Relaxed structures: Rh3Si2

One point defect at a time was put into strained Rh3Si2: Si vacancy; Rh vacancy (11-fold site); He interstitial. The perfect cell has 30 atoms. Its lattice was held, and the atoms relaxed.

Rh3Si2 (P-3m1), under -1% of biaxial strain in the (0001) plane, relaxed in PBEsol:
{"group": "P-3m1", "cell": {"a": 3.918, "c": 5.101}, "sites": [["Rh", "1a", 0, 0, 0], ["Rh", "2d", "1/3", "2/3", 0.6715], ["Si", "2d", "1/3", "2/3", 0.2003]]}

A neutral Si vacancy in Rh3Si2 (P-3m1), under -1% of biaxial strain in the (0001) plane, 30-atom cell, relaxed in PBEsol:
{"group": "P31m", "cell": {"a": 6.786, "c": 10.203}, "sites": [["Rh", "1a", 0, 0, 0.3347], ["Rh", "1a", 0, 0, 0.8349], ["Rh", "2b", "1/3", "2/3", 0.3346], ["Rh", "2b", "1/3", "2/3", 0.8341], ["Rh", "3c", 0, 0.3232, 0.1617], ["Rh", "3c", 0, 0.332, 0.6657], ["Rh", "3c", 0, 0.6635, 0.5001], ["Rh", "3c", 0, 0.6637, 0.9987], ["Si", "1a", 0, 0, 0.5984], ["Si", "2b", "1/3", "2/3", 0.1022], ["Si", "2b", "1/3", "2/3", 0.6008], ["Si", "3c", 0, 0.3311, 0.3964], ["Si", "3c", 0, 0.3312, 0.9069]]}

A neutral Rh vacancy (11-fold site) in Rh3Si2 (P-3m1), under -1% of biaxial strain in the (0001) plane, 30-atom cell, relaxed in PBEsol:
{"group": "P31m", "cell": {"a": 6.786, "c": 10.203}, "sites": [["Rh", "1a", 0, 0, 0.8334], ["Rh", "2b", "1/3", "2/3", 0.3378], ["Rh", "2b", "1/3", "2/3", 0.836], ["Rh", "3c", 0, 0.3341, 0.6623], ["Rh", "3c", 0, 0.3362, 0.1664], ["Rh", "3c", 0, 0.6733, 0.4971], ["Rh", "3c", 0, 0.6734, 0.0018], ["Si", "1a", 0, 0, 0.1211], ["Si", "1a", 0, 0, 0.6002], ["Si", "2b", "1/3", "2/3", 0.0986], ["Si", "2b", "1/3", "2/3", 0.5977], ["Si", "3c", 0, 0.3202, 0.3966], ["Si", "3c", 0, 0.3333, 0.8989]]}

A neutral He interstitial in Rh3Si2 (P-3m1), under -1% of biaxial strain in the (0001) plane, 30-atom cell, relaxed in PBEsol:
{"group": "P-31m", "cell": {"a": 6.786, "c": 10.203}, "sites": [["He", "1a", 0, 0, 0], ["Rh", "2e", 0, 0, 0.2532], ["Rh", "4h", "1/3", "2/3", 0.2512], ["Rh", "6k", 0, 0.3331, 0.5853], ["Rh", "6k", 0, 0.339, 0.0869], ["Si", "6k", 0, 0.3305, 0.8494], ["Si", "6k", 0, 0.3343, 0.3503]]}
